Relaxed structures: NaNbN2

In NaNbN2, every Na atom was replaced by Li, Rb or Ag. Each began in the structure of NaNbN2, and the atoms and the lattice relaxed within its symmetry.

LiNbN2 (R-3m), unstable to distortion according to a learned potential, relaxed in r2SCAN (VASP):
{"group": "R-3m", "cell": {"a": 3.084, "c": 15.108}, "sites": [["Li", "3b", 0, 0, 0.5], ["N", "6c", 0, 0, 0.2602], ["Nb", "3a", 0, 0, 0]]}

LiNbN2 (R-3m), unstable to distortion according to a learned potential, relaxed in PBE (VASP):
{"group": "R-3m", "cell": {"a": 3.09, "c": 15.21}, "sites": [["Li", "3b", 0, 0, 0.5], ["N", "6c", 0, 0, 0.2602], ["Nb", "3a", 0, 0, 0]]}

RbNbN2 (R-3m), unstable to distortion according to a learned potential, relaxed in PBE (VASP):
{"group": "R-3m", "cell": {"a": 3.2, "c": 20.011}, "sites": [["N", "6c", 0, 0, 0.2796], ["Nb", "3a", 0, 0, 0], ["Rb", "3b", 0, 0, 0.5]]}

AgNbN2 (R-3m), unstable to distortion according to a learned potential, relaxed in r2SCAN (VASP):
{"group": "R-3m", "cell": {"a": 3.135, "c": 17.747}, "sites": [["Ag", "3b", 0, 0, 0.5], ["N", "6c", 0, 0, 0.2734], ["Nb", "3a", 0, 0, 0]]}

AgNbN2 (R-3m), unstable to distortion according to a learned potential, relaxed in PBE (VASP):
{"group": "R-3m", "cell": {"a": 3.144, "c": 17.944}, "sites": [["Ag", "3b", 0, 0, 0.5], ["N", "6c", 0, 0, 0.2738], ["Nb", "3a", 0, 0, 0]]}

AgNbN2 (R-3m), held on the lattice of NaNbN2, relaxed in r2SCAN (VASP):
{"group": "R-3m", "cell": {"a": 3.125, "c": 16.851}, "sites": [["Ag", "3b", 0, 0, 0.5], ["N", "6c", 0, 0, 0.2712], ["Nb", "3a", 0, 0, 0]]}

AgNbN2 (R-3m), held on the lattice of NaNbN2, relaxed in PBE (VASP):
{"group": "R-3m", "cell": {"a": 3.134, "c": 17.07}, "sites": [["Ag", "3b", 0, 0, 0.5], ["N", "6c", 0, 0, 0.2717], ["Nb", "3a", 0, 0, 0]]}
